Relaxed structures: In2GaP2Sb

The amount of Mg in In2GaP2Sb was varied, by putting it in place of one In atom (next to 3 P and 1 Sb) in cells of 24 and 12 atoms. In each cell the atoms and the lattice relaxed.

In2GaP2Sb (P3m1), relaxed in PBEsol (VASP):
{"group": "P3m1", "cell": {"a": 4.196, "c": 10.4}, "sites": [["Ga", "1b", "1/3", "2/3", 0.3318], ["In", "1a", 0, 0, 0.0261], ["In", "1c", "2/3", "1/3", 0.6372], ["P", "1b", "1/3", "2/3", 0.1045], ["P", "1c", "2/3", "1/3", 0.3941], ["Sb", "1a", 0, 0, 0.7563]]}

Mg substituting for In (next to 3 P and 1 Sb) in In2GaP2Sb (P3m1), 12.5% Mg, relaxed in PBEsol (VASP):
{"group": "P3m1", "cell": {"a": 8.301, "c": 10.514}, "sites": [["Ga", "1c", "2/3", "1/3", 0.3285], ["Ga", "3d", 0.1683, 0.3366, 0.3276], ["In", "1b", "1/3", "2/3", 0.6372], ["In", "3d", 0.0053, 0.5026, 0.032], ["In", "3d", 0.3287, 0.1644, 0.6303], ["Mg", "1a", 0, 0, 0.0307], ["P", "1b", "1/3", "2/3", 0.3977], ["P", "1c", "2/3", "1/3", 0.104], ["P", "3d", 0.1643, 0.3286, 0.1048], ["P", "3d", 0.3338, 0.1669, 0.3915], ["Sb", "1a", 0, 0, 0.7623], ["Sb", "3d", 0.5021, 0.0042, 0.7605]]}

Mg substituting for In (next to 3 P and 1 Sb) in In2GaP2Sb (P3m1), 25% Mg, relaxed in PBEsol (VASP):
12
Lattice="4.1195 0 0 -2.0598 3.5676 0 0 0 21.2451" pbc="T T T"
Mg 0 0 0.465
P 0 2.378 1.125
Ga 0 2.378 3.414
P 2.06 1.189 4.18
In 2.06 1.189 6.663
Sb 0 0 8.068
In 0 0 10.884
P 0 2.378 11.749
Ga 0 2.378 14.118
P 2.06 1.189 14.786
In 2.06 1.189 17.32
Sb 0 0 18.764
